Relaxed structures: Sc2HfB6

Films of Sc2HfB6 with (10-10) faces were cut to different thicknesses. Each has the bulk's composition, and bare surfaces. Indices refer to the conventional cell of the ordered crystal (P6/mmm). On the hexagonal axes of the simpler crystal in which Sc and Hf aren't told apart, (10-10) is of the type {11-20}. The in-plane lattice was held at the bulk's, and all atoms relaxed.

The (10-10) surface of Sc2HfB6 (P6/mmm), 4.7 Å film, relaxed in r2SCAN:
9
Lattice="5.4385 0 0 0 3.5047 0 0 0 16.1263" pbc="T T F"
Sc 0 0 6.363
B 1.882 1.752 6.613
B 3.556 1.752 6.613
Hf 2.719 0 8.063
B 0.887 1.752 8.063
B 4.552 1.752 8.063
B 1.882 1.752 9.513
B 3.556 1.752 9.513
Sc 0 0 9.763

The (10-10) surface of Sc2HfB6 (P6/mmm), 4.7 Å film, relaxed in PBEsol:
9
Lattice="5.4149 0 0 0 3.4649 0 0 0 16.1263" pbc="T T F"
Sc 0 0 6.391
B 1.87 1.732 6.621
B 3.545 1.732 6.621
Hf 2.707 0 8.063
B 0.879 1.732 8.063
B 4.536 1.732 8.063
B 1.87 1.732 9.505
B 3.545 1.732 9.505
Sc 0 0 9.736

The (10-10) surface of Sc2HfB6 (P6/mmm), 9.4 Å film, relaxed in r2SCAN:
18
Lattice="5.4385 0 0 0 3.5047 0 0 0 20.8158" pbc="T T F"
Sc 0 0 6.357
B 1.899 1.752 6.62
B 3.539 1.752 6.62
B 0.888 1.752 8.026
B 4.551 1.752 8.026
Hf 2.719 0 8.082
Sc 0 0 9.606
B 1.813 1.752 9.625
B 3.626 1.752 9.625
Sc 2.719 0 11.21
B 0.906 1.752 11.191
B 4.532 1.752 11.191
Hf 0 0 12.733
B 1.831 1.752 12.79
B 3.607 1.752 12.79
B 0.82 1.752 14.196
B 4.618 1.752 14.196
Sc 2.719 0 14.459

The (10-10) surface of Sc2HfB6 (P6/mmm), 9.4 Å film, relaxed in PBEsol:
18
Lattice="5.4149 0 0 0 3.4649 0 0 0 20.8158" pbc="T T F"
Sc 0 0 6.388
B 1.886 1.732 6.632
B 3.529 1.732 6.632
B 0.883 1.732 8.04
B 4.531 1.732 8.04
Hf 2.707 0 8.093
Sc 0 0 9.609
B 1.805 1.732 9.628
B 3.61 1.732 9.628
Sc 2.707 0 11.206
B 0.903 1.732 11.188
B 4.512 1.732 11.188
Hf 0 0 12.723
B 1.824 1.732 12.776
B 3.591 1.732 12.776
B 0.822 1.732 14.183
B 4.593 1.732 14.183
Sc 2.707 0 14.428

The (10-10) surface of Sc2HfB6 (P6/mmm), 14.1 Å film, relaxed in r2SCAN:
27
Lattice="5.4385 0 0 0 3.5047 0 0 0 25.5052" pbc="T T F"
Sc 0 0 6.359
B 1.898 1.752 6.618
B 3.54 1.752 6.618
B 0.885 1.752 8.026
B 4.554 1.752 8.026
Hf 2.719 0 8.051
Sc 0 0 9.603
B 1.813 1.752 9.62
B 3.625 1.752 9.62
Sc 2.719 0 11.185
B 0.901 1.752 11.19
B 4.538 1.752 11.19
Hf 0 0 12.753
B 1.815 1.752 12.753
B 3.624 1.752 12.753
Sc 2.719 0 14.321
B 0.901 1.752 14.315
B 4.538 1.752 14.315
Sc 0 0 15.902
B 1.813 1.752 15.886
B 3.625 1.752 15.886
Hf 2.719 0 17.454
B 0.885 1.752 17.479
B 4.554 1.752 17.479
B 1.898 1.752 18.888
B 3.54 1.752 18.888
Sc 0 0 19.146

The (10-10) surface of Sc2HfB6 (P6/mmm), 14.1 Å film, relaxed in PBEsol:
27
Lattice="5.4149 0 0 0 3.4649 0 0 0 25.5052" pbc="T T F"
Sc 0 0 6.401
B 1.885 1.732 6.642
B 3.53 1.732 6.642
Hf 2.707 0 8.075
B 0.88 1.732 8.05
B 4.535 1.732 8.05
Sc 0 0 9.618
B 1.805 1.732 9.634
B 3.61 1.732 9.634
Sc 2.707 0 11.192
B 0.898 1.732 11.196
B 4.517 1.732 11.196
Hf 0 0 12.753
B 1.807 1.732 12.753
B 3.608 1.732 12.753
Sc 2.707 0 14.314
B 0.898 1.732 14.309
B 4.517 1.732 14.309
Sc 0 0 15.887
B 1.805 1.732 15.872
B 3.61 1.732 15.872
Hf 2.707 0 17.43
B 0.88 1.732 17.455
B 4.535 1.732 17.455
B 1.885 1.732 18.864
B 3.53 1.732 18.864
Sc 0 0 19.104

The (10-10) surface of Sc2HfB6 (P6/mmm), 18.8 Å film, relaxed in r2SCAN:
36
Lattice="5.4385 0 0 0 3.5047 0 0 0 30.1947" pbc="T T F"
Sc 0 0 6.35
B 1.899 1.752 6.606
B 3.54 1.752 6.606
Hf 2.719 0 8.045
B 0.886 1.752 8.015
B 4.553 1.752 8.015
Sc 0 0 9.596
B 1.814 1.752 9.607
B 3.625 1.752 9.607
Sc 2.719 0 11.179
B 0.901 1.752 11.18
B 4.538 1.752 11.18
Hf 0 0 12.737
B 1.812 1.752 12.744
B 3.626 1.752 12.744
Sc 2.719 0 14.314
B 0.903 1.752 14.309
B 4.535 1.752 14.309
Sc 0 0 15.88
B 1.816 1.752 15.886
B 3.622 1.752 15.886
Hf 2.719 0 17.458
B 0.907 1.752 17.451
B 4.532 1.752 17.451
Sc 0 0 19.015
B 1.819 1.752 19.015
B 3.62 1.752 19.015
Sc 2.719 0 20.599
B 0.906 1.752 20.587
B 4.533 1.752 20.587
Hf 0 0 22.15
B 1.834 1.752 22.18
B 3.605 1.752 22.18
B 0.821 1.752 23.589
B 4.618 1.752 23.589
Sc 2.719 0 23.845

The (10-10) surface of Sc2HfB6 (P6/mmm), 18.8 Å film, relaxed in PBEsol:
36
Lattice="5.4149 0 0 0 3.4649 0 0 0 30.1947" pbc="T T F"
Sc 0 0 6.402
B 1.886 1.732 6.64
B 3.529 1.732 6.64
B 0.881 1.732 8.049
B 4.534 1.732 8.049
Hf 2.707 0 8.08
Sc 0 0 9.621
B 1.806 1.732 9.631
B 3.609 1.732 9.631
Sc 2.707 0 11.198
B 0.897 1.732 11.196
B 4.517 1.732 11.196
Hf 0 0 12.748
B 1.805 1.732 12.754
B 3.61 1.732 12.754
Sc 2.707 0 14.318
B 0.9 1.732 14.314
B 4.515 1.732 14.314
Sc 0 0 15.877
B 1.808 1.732 15.881
B 3.607 1.732 15.881
Hf 2.707 0 17.447
B 0.902 1.732 17.441
B 4.513 1.732 17.441
Sc 0 0 18.997
B 1.81 1.732 18.998
B 3.605 1.732 18.998
Sc 2.707 0 20.574
B 0.902 1.732 20.563
B 4.513 1.732 20.563
Hf 0 0 22.115
B 1.826 1.732 22.146
B 3.588 1.732 22.146
B 0.821 1.732 23.555
B 4.593 1.732 23.555
Sc 2.707 0 23.793
